Relaxed structures: AuSi4

Hydrostatic pressure was applied to AuSi4. The atoms and the lattice relaxed at each pressure.

AuSi4 (Ccce), at 2.5 GPa, relaxed in PBEsol:
{"group": "Ccce", "origin": 2, "cell": {"a": 5.559, "b": 10.054, "c": 5.599}, "sites": [["Au", "4b", 0, 0.25, 0.75], ["Si", "16i", 0.1506, 0.106, 0.0958]]}

AuSi4 (Ccce), at 5 GPa, relaxed in PBEsol:
{"group": "Ccce", "origin": 2, "cell": {"a": 5.525, "b": 9.981, "c": 5.566}, "sites": [["Au", "4b", 0, 0.25, 0.75], ["Si", "16i", 0.1491, 0.1056, 0.0946]]}

AuSi4 (Ccce), at 10 GPa, relaxed in PBEsol:
{"group": "Ccce", "origin": 2, "cell": {"a": 5.468, "b": 9.86, "c": 5.507}, "sites": [["Au", "4b", 0, 0.25, 0.75], ["Si", "16i", 0.1474, 0.1052, 0.0932]]}
